Li6BSi2 (P-62m)

This crystal was derived from Ti6BSi2 (P-62m) by replacing Ti by Li.

How was it computed?
We optimised the atoms and lattice with plane-wave PBE in VASP, keeping the symmetry. For comparison we relaxed it with the machine-learned potential PET-OMat-S.

Computing times, on virtual CPUs of a shared server
Method | k-points | One run
PBE (VASP) | 5×5×10 | 1.9 min on 1 CPU
rSCAN (VASP) | 5×5×10 | 9.4 min on 2 CPUs
PET-OMat-S | n/a | under 1 s on 1 CPU
One run is the wall time to compute the 9-atom cell from scratch, at fixed geometry with those k-points, plus any analysis of its bands, orbitals and charges, which differs between methods.

The cell's proportions changed by 41% as it relaxed. A machine-learned potential finds that this structure, once disturbed, distorts and gains at least 130 meV per atom. The density of states is a broadened average over interpolated bands, and can be 20% or more from the value at the Fermi level itself.

What does the calculation predict?
Formation energy (eV/atom): PBE gives 0.046, PET-OMat-S gives 0.044
Volume per atom (Å³): PBE gives 13.22, PET-OMat-S gives 13.12
Bulk modulus (GPa): PET-OMat-S gives 50
Density of states at E_F (states/eV per atom): PBE gives 0.29

It has no band gap in PBE. With 7×7×13 k-points in place of 5×5×10, PBE gives a density of states at E_F of 0.34 states/eV per atom.

What is known of its stability?
At 0 K, PET-OMat-S finds it unstable, with imaginary vibration at the zone centre (down to 101i cm⁻¹). In PBE it is unstable against its elements.

Where are the atoms?
The crystal is hexagonal, P-62m (No. 189), with a = 7.349 Å, c = 2.544 Å. Its sites are B 1a (0, 0, 0); Si 2d (1/3, 2/3, 1/2); Li 3g (0, 0.2739, 1/2), 3f (0, 0.6420, 0).